Relaxed structures: Cu2GaAlS2Se2

The amount of Cl in Cu2GaAlS2Se2 was varied, by putting it in place of one S atom in cells of 32 and 16 atoms. In each cell the atoms and the lattice relaxed.

Cl substituting for S in Cu2GaAlS2Se2 (C2), 12.5% Cl, spin-polarized, relaxed in r2SCAN:
32
Lattice="0.0275 0.0718 7.7603 -7.771 -5.533 -3.9424 7.7168 -5.384 3.8416" pbc="T T T"
S -3.894 -6.698 -1.984
Se -2.057 -4.053 -0.142
Se -1.978 -9.365 0.003
Cu -3.991 -5.508 -0.031
Ga -0.045 -5.361 -0.038
Cl -0.194 -1.584 1.59
Al -2.08 -2.682 1.791
Cu -1.969 -7.85 1.943
S -3.963 -6.68 1.935
S 0.006 -6.661 1.884
S 3.825 -6.621 1.938
Cu 2.314 -2.737 1.853
Al 1.928 -7.911 1.961
Ga 0.052 -10.668 3.755
Cu -0.036 -5.449 3.837
Ga -3.905 -5.337 3.842
Ga 3.858 -5.285 3.85
Se -1.944 -3.922 3.824
Se -2.006 -9.294 3.874
Se 1.872 -3.903 3.868
Se 2.007 -9.187 3.954
Al -1.962 -7.909 5.795
S -0.063 -6.621 5.821
S 3.92 -6.586 5.779
Cu -1.921 -2.395 5.756
Al 1.925 -2.444 5.804
S 0.032 -1.202 5.772
Cu 1.941 -7.75 5.893
Cu -0.037 -10.63 7.321
Cu 3.962 -5.379 7.736
Se 1.986 -3.945 7.668
Se 1.877 -9.287 7.782

Cl substituting for S in Cu2GaAlS2Se2 (C2), 12.5% Cl, spin-polarized, relaxed in PBEsol:
32
Lattice="0.0303 0.0616 7.705 -7.7101 -5.5058 -3.9102 7.6622 -5.3756 3.8242" pbc="T T T"
S -3.878 -6.665 -1.948
Se -2.046 -4.029 -0.15
Se -1.942 -9.333 0.027
Cu -3.947 -5.486 -0.022
Ga -0.034 -5.343 -0.032
Cl -0.161 -1.535 1.6
Al -2.067 -2.664 1.789
Cu -1.949 -7.831 1.933
S -3.9 -6.657 1.908
S -0.011 -6.643 1.892
S 3.82 -6.604 1.909
Cu 2.263 -2.698 1.857
Al 1.918 -7.891 1.95
Ga 0.064 -10.67 3.732
Se -1.995 -9.282 3.826
Cu -0.034 -5.442 3.815
Ga -3.867 -5.32 3.817
Ga 3.829 -5.271 3.822
Se -1.9 -3.907 3.824
Se 1.837 -3.898 3.831
Se 2.018 -9.175 3.942
Cu -1.907 -2.398 5.724
Al -1.942 -7.896 5.753
S -0.035 -6.608 5.765
S 3.871 -6.566 5.762
Al 1.918 -2.443 5.769
S 0.015 -1.211 5.754
Cu 1.932 -7.742 5.852
Cu -0.037 -10.642 7.326
Se 1.998 -3.937 7.641
Se 1.851 -9.27 7.71
Cu 3.931 -5.375 7.685

Cl substituting for S in Cu2GaAlS2Se2 (C2), 25% Cl, spin-polarized, relaxed in r2SCAN:
16
Lattice="0.0187 5.4479 -3.8349 -0.179 -5.5499 -3.9796 -7.7923 -0.1406 -0.1458" pbc="T T T"
Cl -0.477 -1.611 -6.181
S -4.014 -1.313 -5.916
Cu -5.633 -2.818 -5.827
Ga -7.655 -0.061 -4.055
Ga -4.108 -5.511 -4.046
Se -2.188 -4.005 -3.984
Cu -3.947 -0.116 -3.951
Se -2.022 1.338 -3.987
Se -6.088 -4.113 -3.9
Se -5.75 1.507 -3.842
S -7.84 -1.427 -2.095
Al -2.124 2.734 -2.088
Al -5.905 -2.608 -1.964
Cu -2.016 -2.5 -1.97
S -4.004 -1.302 -1.981
Cu -0.044 0.252 -0.341

Cl substituting for S in Cu2GaAlS2Se2 (C2), 25% Cl, spin-polarized, relaxed in PBEsol:
16
Lattice="0.0224 5.4336 -3.811 -0.1931 -5.5156 -3.9268 -7.7043 -0.1537 -0.1561" pbc="T T T"
Cl -0.462 -1.554 -6.107
S -4.012 -1.284 -5.849
Cu -5.682 -2.71 -5.739
Ga -7.498 -0.116 -4.06
Ga -4.09 -5.474 -4.013
Se -1.967 1.312 -3.994
Se -6.078 -4.095 -3.878
Se -2.174 -3.969 -3.927
Cu -3.874 -0.112 -3.919
Se -5.635 1.508 -3.776
Al -2.116 2.712 -2.099
S -3.939 -1.302 -1.993
Al -5.84 -2.613 -1.936
Cu -2 -2.501 -1.947
S -0.077 -1.29 -1.92
Cu -0.068 0.208 -0.307
